Crystal record: CsRbKSb (F-43m)

The starting structure is a calculated one from the Alexandria database (agm001366376).

PBEsol: plane-wave DFT (Quantum ESPRESSO), gave the structure
HSE06: hybrid DFT (VASP), relaxed for itself
PBEsol+SOC: plane-wave DFT (VASP), at the PBEsol geometry
PET-OMat-S+D3(BJ): machine-learned potential, relaxed for itself

Computing times, on virtual CPUs of a shared Intel Xeon server
Method | k-points | One run
PBEsol (Quantum ESPRESSO) | 6×6×6 | 3.2 min on 1 CPU
PBEsol+SOC (VASP) | 6×6×6 | not given
r2SCAN (VASP) | 6×6×6 | not given
HLE17 (VASP) | 6×6×6 | not given
HSEsol (VASP) | 3×3×3 | not given
HSE06 (VASP) | 3×3×3 | not given
PET-OMat-S+D3(BJ) | n/a | under 1 s on 1 CPU
One run is the wall time to compute the 4-atom cell from scratch, at fixed geometry with those k-points, plus any analysis of its bands, orbitals and charges, which differs between methods. Semilocal runs correct the energies, forces and stresses of HSEsol (VASP) and HSE06 (VASP) for a coarse k-mesh, and a single run's time leaves them out.

The HSE06 k-mesh is coarse, which can put its gap about 0.05 eV off.

Property | Method and value
Band gap (eV) | PBEsol gives 1.00, HSE06 gives 1.45, PBEsol+SOC gives 0.85
Formation energy (eV/atom) | PBEsol gives −0.405, HSE06 gives −0.431, PET-OMat-S+D3(BJ) gives −0.414
Volume per atom (Å³) | PBEsol gives 40.38, HSE06 gives 43.10, PET-OMat-S+D3(BJ) gives 41.30
Bulk modulus (GPa) | PBEsol gives 14, PET-OMat-S+D3(BJ) gives 14
Harmonic-mean electron mass (m_e) | HSE06 gives 0.150
Shear modulus (GPa) | PBEsol gives 8, PET-OMat-S+D3(BJ) gives 8
Debye temperature from elasticity (K) | PBEsol gives 141, PET-OMat-S+D3(BJ) gives 141
Highest TO phonon at Γ (cm⁻¹) | PBEsol gives 101, PET-OMat-S+D3(BJ) gives 102

In PBEsol the gap is indirect; the valence edge is mainly Sb p.

At 0 K, PBEsol finds no imaginary vibration at the zone centre.

Cubic, F-43m (No. 216), with a = 8.645 Å
K 4d (1/4, 1/4, 3/4)
Rb 4c (1/4, 1/4, 1/4)
Sb 4b (0, 0, 1/2)
Cs 4a (0, 0, 0)